Monoclinic Ba2SrCaO4 from first principles

The starting structure is a calculated one from the Alexandria database (agm004812626).

How was it computed?
We optimised the atoms and lattice with plane-wave r2SCAN, keeping the symmetry. For comparison we relaxed it with the hybrid HSE06 and PBEsol.

Computing times, on virtual CPUs of a shared AMD EPYC server
Method | k-points | One run
r2SCAN | 4×7×4 | 50 s on 1 CPU
PBEsol | 4×7×4 | 28 s on 1 CPU
r2SCAN+D3(BJ)-ATM | 4×7×4 | 28 s on 1 CPU
HSE06 | 3×4×3 | 42 s on 1 CPU
PBE0 | 3×4×3 | 42 s on 1 CPU
One run is the wall time to compute the 8-atom cell from scratch, at fixed geometry with those k-points, plus any analysis of its bands, orbitals and charges, which differs between methods. Semilocal runs correct the energies, forces and stresses of HSE06 and PBE0 for a coarse k-mesh, and a single run's time leaves them out.

A static permittivity above about 25 can be sensitive to the pseudopotential for Ba. Programs then differ by 10 to 40%, and two that agree can share an error. The HSE06 k-mesh is coarse, which can put its gap about 0.05 eV off.

Where are the atoms?
{"space_group": "P2/m (No. 10)", "abc_angstrom": [6.421, 3.711, 6.491], "angles": [90, 109.21, 90], "sites": [["O", "2m", 0.2499, 0, 0.7283], ["O", "2n", 0.2635, 0.5, 0.2737], ["Ca", "1g", 0.5, 0, 0.5], ["Sr", "1f", 0, 0.5, 0.5], ["Ba", "1a", 0, 0, 0], ["Ba", "1e", 0.5, 0.5, 0]]}

What does the calculation predict?
Property | Method and value
Band gap (eV) | r2SCAN gives 2.77, HSE06 gives 3.78, PBEsol gives 2.26
Formation energy (eV/atom) | r2SCAN gives −2.858, HSE06 gives −2.649, PBEsol gives −2.699
Volume per atom (Å³) | r2SCAN gives 18.26, HSE06 gives 18.20, PBEsol gives 17.82
Mean static permittivity | r2SCAN gives 37.7, PBEsol gives 52.4
Bulk modulus (GPa) | HSE06 gives 85, PBEsol gives 87
Harmonic-mean electron mass (m_e) | r2SCAN gives 0.539, HSE06 gives 0.527, PBEsol gives 0.522

In r2SCAN the gap is direct; the valence edge is mainly O p.

What is known of its stability?
At 0 K, r2SCAN finds no imaginary vibration at the zone centre.